Relaxed structures: Ti2Pt2InSb

One point defect at a time was put into Ti2Pt2InSb: In-on-Ti antisite; Pt vacancy; Ti-on-Pt antisite. The perfect cell has 24 atoms. Its lattice was held, and the atoms relaxed.

A neutral In-on-Ti antisite in Ti2Pt2InSb (I-42d), 24-atom cell, relaxed in r2SCAN:
24
Lattice="-3.0926 -3.0926 6.2073 3.0926 3.0926 6.2073 -6.1852 6.1852 0" pbc="T T T"
Pt -4.622 4.641 1.55
Pt -1.559 1.587 1.6
Ti -0.015 -0.013 3.045
Sb -3.093 0 3.146
In -6.185 3.093 3.105
In 0 3.093 3.133
Ti -3.113 3.105 3.161
Pt -1.6 4.745 4.602
Pt -4.585 7.626 4.602
Pt -1.551 -1.528 4.665
Pt -4.634 1.528 4.665
Ti -6.185 3.093 6.138
In 0 3.093 6.122
Sb -6.19 0.034 6.209
In -3.085 3.093 6.211
In 3.085 3.092 6.211
Sb -6.181 6.151 6.209
Ti -3.093 0 6.285
Ti -3.093 6.185 6.263
Pt -1.534 1.506 7.807
Pt -4.655 4.636 7.757
Sb -6.185 3.093 9.248
Ti -3.077 3.106 9.252
Ti -6.165 6.173 9.368

A neutral In-on-Ti antisite in Ti2Pt2InSb (I-42d), 24-atom cell, relaxed in PBEsol:
24
Lattice="-3.0754 -3.0754 6.1716 3.0754 3.0754 6.1716 -6.1508 6.1508 0" pbc="T T T"
Pt -4.597 4.615 1.543
Pt -1.554 1.576 1.586
Ti -0.018 -0.013 3.032
Sb -3.075 0 3.128
In -6.151 3.075 3.089
Ti -3.095 3.088 3.139
In 0 3.075 3.109
Pt -1.544 -1.519 4.638
Pt -4.607 1.519 4.638
Pt -1.588 4.718 4.578
Pt -4.563 7.583 4.578
Ti -6.151 3.075 6.108
In 0 3.075 6.086
Sb -6.155 0.037 6.174
Ti -3.075 0 6.245
In -3.07 3.077 6.176
In 3.07 3.074 6.176
Sb -6.146 6.113 6.174
Ti -3.075 6.151 6.226
Pt -4.629 4.611 7.715
Pt -1.521 1.499 7.758
Sb -6.151 3.075 9.195
Ti -3.058 3.089 9.203
Ti -6.131 6.139 9.311

A neutral Pt vacancy in Ti2Pt2InSb (I-42d), 24-atom cell, relaxed in r2SCAN:
23
Lattice="-3.0926 -3.0926 6.2073 3.0926 3.0926 6.2073 -6.1852 6.1852 0" pbc="T T T"
Pt -1.594 1.546 1.548
Pt -4.611 4.618 1.564
Ti -0.027 -0.028 3.03
Sb -3.089 6.184 3.11
Sb -3.208 0.117 3.207
In -6.075 2.987 3.217
Ti -3.085 3.086 3.174
Pt -1.551 -1.513 4.637
Pt -1.541 4.67 4.676
Pt -4.64 7.695 4.651
Sb -6.076 0.12 6.095
In -3.202 2.992 6.103
Ti -6.196 3.084 6.143
Ti -3.124 0.014 6.245
Ti -0.01 3.107 6.168
Sb -6.179 6.186 6.206
In -3.097 9.271 6.202
Ti -3.064 6.162 6.295
Pt -1.518 1.562 7.747
Pt -4.648 4.636 7.765
In -3.089 0 9.309
Ti 0.016 0.016 9.349
Ti -3.067 3.108 9.259

A neutral Pt vacancy in Ti2Pt2InSb (I-42d), 24-atom cell, relaxed in PBEsol:
23
Lattice="-3.0754 -3.0754 6.1716 3.0754 3.0754 6.1716 -6.1508 6.1508 0" pbc="T T T"
Pt -1.595 1.538 1.54
Pt -4.58 4.586 1.551
Ti -0.029 -0.029 3.015
Ti -3.059 3.078 3.139
Sb -3.074 6.151 3.092
Sb -3.206 0.131 3.208
In -6.03 2.959 3.208
Pt -1.542 -1.505 4.606
Pt -4.614 7.651 4.625
Pt -1.533 4.644 4.653
Sb -6.025 0.133 6.039
In -3.196 2.961 6.054
Ti -6.17 3.078 6.121
Ti -0.012 3.092 6.139
Ti -3.096 0.004 6.214
In 3.069 3.068 6.169
Sb -6.144 6.153 6.172
Ti -3.045 6.126 6.255
Pt -1.509 1.56 7.706
Pt -4.618 4.609 7.72
Ti -3.06 3.08 9.201
In -3.071 -0.003 9.257
Ti 0.017 0.018 9.292

A neutral Ti-on-Pt antisite in Ti2Pt2InSb (I-42d), 24-atom cell, spin-polarized, relaxed in r2SCAN:
24
Lattice="-3.0926 -3.0926 6.2073 3.0926 3.0926 6.2073 -6.1852 6.1852 0" pbc="T T T"
Sb -3.096 3.098 0.042
Pt -1.549 1.521 1.557
Pt -4.638 4.671 1.568
Ti -0.006 -0.001 3.026
In -6.175 3.074 3.125
Ti -3.049 3.125 3.146
In 0.005 3.097 3.119
Sb -3.088 6.192 3.117
Pt -1.557 -1.509 4.644
Pt -4.636 7.698 4.642
Ti -4.641 1.482 4.675
Pt -1.533 4.686 4.669
Ti -6.245 3.138 6.191
In -3.095 3.094 6.195
Ti 0.012 3.09 6.155
Sb -6.172 6.195 6.17
Ti -3.058 -0.048 6.305
Ti -3.088 6.192 6.281
Pt -1.49 1.517 7.741
Pt -4.695 4.667 7.754
Ti -3.112 3.068 9.216
Ti -0.007 -0.002 9.338
Sb -0.016 3.099 9.294
In -0.013 -0.014 12.384

A neutral Ti-on-Pt antisite in Ti2Pt2InSb (I-42d), 24-atom cell, spin-polarized, relaxed in PBEsol:
24
Lattice="-3.0754 -3.0754 6.1716 3.0754 3.0754 6.1716 -6.1508 6.1508 0" pbc="T T T"
Sb -3.071 3.086 0.033
Pt -1.545 1.512 1.549
Pt -4.611 4.639 1.559
Ti -0.008 -0.001 3.012
In -6.138 3.05 3.11
Ti -3.03 3.106 3.125
In 0.006 3.081 3.098
Sb -3.069 6.154 3.096
Pt -1.55 -1.5 4.612
Pt -1.524 4.661 4.644
Pt -4.611 7.652 4.613
Ti -4.614 1.483 4.652
Ti 0.011 3.072 6.123
Sb -6.14 6.158 6.134
Ti -6.213 3.116 6.157
In -3.078 3.073 6.161
Ti -3.07 6.157 6.24
Ti -3.048 -0.043 6.259
Pt -1.479 1.512 7.699
Pt -4.668 4.639 7.707
Ti -3.087 3.052 9.175
Ti -0.006 -0.004 9.28
Sb -0.026 3.091 9.252
In -0.014 -0.013 12.313
